Relaxed structures: BiInSb2Se6

Sheets with different numbers of (100) layers were taken from layered BiInSb2Se6, stacked as in the bulk. Indices refer to the conventional cell of the ordered crystal (Cm). On the hexagonal axes of the simpler crystal in which In and Bi aren't told apart, (100) is of the type {0001}. Each sheet stands free in vacuum, and its atoms and in-plane lattice relaxed.

BiInSb2Se6 (Cm), relaxed in HSE06+D3 (VASP):
{"group": "Cm", "cell": {"a": 19.528, "b": 4.017, "c": 7.047, "beta": 96.69}, "sites": [["Bi", "2a", 0.4015, 0.5, 0.3016], ["In", "2a", 0.4056, 0, 0.7997], ["Sb", "2a", 0.0916, 0, 0.7062], ["Sb", "2a", 0.1, 0.5, 0.1988], ["Se", "2a", 0.0003, 0.5, 0.5171], ["Se", "2a", 0.1728, 0.5, 0.8996], ["Se", "2a", 0.174, 0, 0.3822], ["Se", "2a", 0.3265, 0, 0.0946], ["Se", "2a", 0.3309, 0.5, 0.6209], ["Se", "2a", 0.4968, 0.5, 0.9793]]}

BiInSb2Se6 (Cm), relaxed in rVV10 (our DFT code):
{"group": "Cm", "cell": {"a": 19.188, "b": 4.134, "c": 7.195, "beta": 97.07}, "sites": [["Bi", "2a", 0.1017, 0, 0.6998], ["In", "2a", 0.0992, 0.5, 0.2005], ["Sb", "2a", 0.3974, 0, 0.8002], ["Sb", "2a", 0.4026, 0.5, 0.2964], ["Se", "2a", 0.0001, 0.5, 0.4866], ["Se", "2a", 0.0035, 0, 0.0169], ["Se", "2a", 0.1768, 0, 0.3811], ["Se", "2a", 0.1812, 0.5, 0.9056], ["Se", "2a", 0.3185, 0.5, 0.6117], ["Se", "2a", 0.3191, 0, 0.1012]]}

BiInSb2Se6 (Cm), relaxed in r2SCAN+D3(BJ) (our DFT code):
{"group": "Cm", "cell": {"a": 19.349, "b": 4.03, "c": 7.055, "beta": 96.77}, "sites": [["Bi", "2a", 0.1, 0, 0.699], ["In", "2a", 0.0953, 0.5, 0.2004], ["Sb", "2a", 0.3988, 0, 0.8006], ["Sb", "2a", 0.4068, 0.5, 0.2951], ["Se", "2a", 0.0002, 0.5, 0.484], ["Se", "2a", 0.0037, 0, 0.0195], ["Se", "2a", 0.1716, 0, 0.3786], ["Se", "2a", 0.1761, 0.5, 0.9069], ["Se", "2a", 0.3231, 0.5, 0.6152], ["Se", "2a", 0.3245, 0, 0.1007]]}

BiInSb2Se6 (Cm), relaxed in r2SCAN+D4 (our DFT code):
{"group": "Cm", "cell": {"a": 19.485, "b": 4.035, "c": 7.069, "beta": 96.72}, "sites": [["Bi", "2a", 0.0995, 0, 0.6989], ["In", "2a", 0.0948, 0.5, 0.2005], ["Sb", "2a", 0.3992, 0, 0.8006], ["Sb", "2a", 0.4075, 0.5, 0.2947], ["Se", "2a", 0.0002, 0.5, 0.4836], ["Se", "2a", 0.0036, 0, 0.0199], ["Se", "2a", 0.1704, 0, 0.3785], ["Se", "2a", 0.1749, 0.5, 0.9067], ["Se", "2a", 0.3242, 0.5, 0.6158], ["Se", "2a", 0.3256, 0, 0.1006]]}

A sheet of BiInSb2Se6 (Cm), 1 layer, relaxed in HSE06+D3 (VASP):
10
Lattice="4.0086 0 0 0 7.0415 0 0 0 19.9074" pbc="T T F"
Se 2.004 5.977 6.567
Se 0 2.285 6.665
Bi 0 4.693 8.022
In 2.004 1.195 8.114
Se 0 0.141 9.891
Se 2.004 3.4 9.967
Sb 0 2.278 11.729
Sb 2.004 5.871 11.898
Se 2.004 1.093 13.316
Se 0 4.754 13.339

A sheet of BiInSb2Se6 (Cm), 1 layer, relaxed in rVV10 (our DFT code):
10
Lattice="4.1052 0 0 0 7.1544 0 0 0 19.9074" pbc="T T F"
Se 2.053 6.055 6.474
Se 0 2.299 6.581
Bi 0 4.766 7.986
In 2.053 1.197 8.051
Se 0 0.112 9.892
Se 2.053 3.482 9.967
Sb 0 2.355 11.822
Sb 2.053 5.975 11.901
Se 2.053 1.136 13.423
Se 0 4.818 13.412

A sheet of BiInSb2Se6 (Cm), 1 layer, relaxed in r2SCAN+D3(BJ) (our DFT code):
10
Lattice="4.0207 0 0 0 7.0461 0 0 0 19.9074" pbc="T T F"
Se 2.01 5.983 6.55
Se 0 2.276 6.653
Bi 0 4.697 8.015
In 2.01 1.192 8.107
Se 0 0.131 9.887
Se 2.01 3.408 9.962
Sb 0 2.295 11.747
Sb 2.01 5.879 11.893
Se 2.01 1.099 13.341
Se 0 4.748 13.353

A sheet of BiInSb2Se6 (Cm), 1 layer, relaxed in r2SCAN+D4 (our DFT code):
10
Lattice="4.0252 0 0 0 7.0588 0 0 0 19.9074" pbc="T T F"
Se 2.013 5.995 6.553
Se 0 2.282 6.654
Bi 0 4.706 8.015
In 2.013 1.196 8.107
Se 0 0.134 9.886
Se 2.013 3.412 9.96
Sb 0 2.295 11.744
Sb 2.013 5.887 11.897
Se 2.013 1.099 13.339
Se 0 4.758 13.354

A sheet of BiInSb2Se6 (Cm), 2 layers, relaxed in HSE06+D3 (VASP):
20
Lattice="4.0136 0 0 0 7.0471 0 0 0 29.4284" pbc="T T F"
Se 2.007 5.988 6.482
Se 0 2.294 6.578
Bi 0 4.703 7.936
In 2.007 1.203 8.023
Se 0 0.147 9.802
Se 2.007 3.41 9.874
Sb 0 2.287 11.631
Sb 2.007 5.882 11.8
Se 2.007 1.106 13.213
Se 0 4.759 13.238
Se 0 0.087 16.195
Se 2.007 3.438 16.28
Bi 2.007 5.846 17.644
In 0 2.347 17.728
Se 2.007 1.291 19.507
Se 0 4.549 19.577
Sb 2.007 3.425 21.339
Sb 0 7.024 21.508
Se 0 2.241 22.923
Se 2.007 5.908 22.948

A sheet of BiInSb2Se6 (Cm), 2 layers, relaxed in rVV10 (our DFT code):
20
Lattice="4.1188 0 0 0 7.1737 0 0 0 29.4284" pbc="T T F"
Se 2.059 6.073 6.459
Se 0 2.303 6.567
In 2.059 1.198 8.033
Bi 0 4.779 7.963
Se 0 0.106 9.874
Se 2.059 3.491 9.936
Sb 0 2.358 11.778
Sb 2.059 5.981 11.885
Se 2.059 1.149 13.382
Se 0 4.813 13.398
Se 0 0.067 16.031
Se 2.059 3.497 16.12
In 0 2.38 17.592
Bi 2.059 5.957 17.552
Se 2.059 1.299 19.433
Se 0 4.668 19.512
Sb 2.059 3.535 21.364
Sb 0 7.169 21.442
Se 2.059 6.014 22.946
Se 0 2.319 22.959

A sheet of BiInSb2Se6 (Cm), 2 layers, relaxed in r2SCAN+D3(BJ) (our DFT code):
20
Lattice="4.0257 0 0 0 7.0505 0 0 0 29.4284" pbc="T T F"
Se 2.013 5.99 6.498
Se 0 2.28 6.603
Bi 0 4.704 7.961
In 2.013 1.195 8.055
Se 0 0.133 9.834
Se 2.013 3.416 9.903
Sb 0 2.3 11.681
Sb 2.013 5.883 11.841
Se 2.013 1.113 13.274
Se 0 4.747 13.3
Se 0 0.091 16.138
Se 2.013 3.432 16.227
Bi 2.013 5.853 17.599
In 0 2.348 17.686
Se 2.013 1.285 19.463
Se 0 4.562 19.535
Sb 2.013 3.446 21.321
Sb 0 7.034 21.469
Se 0 2.254 22.913
Se 2.013 5.905 22.926

A sheet of BiInSb2Se6 (Cm), 2 layers, relaxed in r2SCAN+D4 (our DFT code):
20
Lattice="4.0295 0 0 0 7.065 0 0 0 29.4284" pbc="T T F"
Se 2.015 6.011 6.463
Se 0 2.294 6.564
Bi 0 4.719 7.922
In 2.015 1.205 8.016
Se 0 0.143 9.795
Se 2.015 3.425 9.865
Sb 0 2.305 11.641
Sb 2.015 5.898 11.812
Se 2.015 1.116 13.238
Se 0 4.764 13.267
Se 0 0.089 16.174
Se 2.015 3.437 16.262
Bi 2.015 5.86 17.632
In 0 2.349 17.722
Se 2.015 1.286 19.499
Se 0 4.563 19.57
Sb 2.015 3.442 21.353
Sb 0 7.04 21.515
Se 0 2.249 22.947
Se 2.015 5.913 22.968
